Cubic HfAg3 from first principles

HfAg3 was built from HfRh3 (Pm-3m) by replacing Rh by Ag.

Structure relaxed by PBE in the program GPAW. Relaxed separately: the machine-learned potential PET-OMat-S, r2SCAN+rVV10 (VASP) and LDA (VASP).

Computing times, on virtual CPUs of a shared server
Method | k-points | One run
PBE (GPAW) | 10×10×10 | 81 s on 2 CPUs
LDA (VASP) | 10×10×10 | not given
r2SCAN+rVV10 (VASP) | 10×10×10 | not given
PET-OMat-S | n/a | under 1 s on 1 CPU
One run is the wall time to compute the 4-atom cell from scratch, at fixed geometry with those k-points, plus any analysis of its bands, orbitals and charges, which differs between methods.

The density of states is a broadened average over interpolated bands, and can be 20% or more from the value at the Fermi level itself. The Fermi velocity is from interpolated bands, which at times puts it 10 to 20% too low.

Property | Method and value
Formation energy (eV/atom) | PBE gives 0.202, PET-OMat-S gives 0.199, LDA gives 0.195
Volume per atom (Å³) | PBE gives 19.06, PET-OMat-S gives 19.03, r2SCAN+rVV10 gives 18.29, LDA gives 17.46
Bulk modulus (GPa) | PBE gives 103, PET-OMat-S gives 102, r2SCAN+rVV10 gives 122, LDA gives 137
Density of states at E_F (states/eV per atom) | PBE gives 1.17, r2SCAN+rVV10 gives 1.04, LDA gives 1.18
Shear modulus (GPa) | PBE gives 23, PET-OMat-S gives 17, r2SCAN+rVV10 gives 27, LDA gives 22
Debye temperature from elasticity (K) | PBE gives 185, PET-OMat-S gives 158, r2SCAN+rVV10 gives 198, LDA gives 178
Highest phonon at Γ (cm⁻¹) | PBE gives 126, PET-OMat-S gives 124, LDA gives 143
Mean Fermi velocity (10⁵ m/s) | PBE gives 3.4, r2SCAN+rVV10 gives 3.6, LDA gives 3.2

It has no band gap in PBE, and the states at the Fermi level are mainly Hf d and Ag d.

At 0 K, PBE finds no imaginary vibration at the zone centre. In PBE it is unstable against its elements.

Cubic, Pm-3m (No. 221), with a = 4.241 Å
Ag 3c (0, 1/2, 1/2)
Hf 1a (0, 0, 0)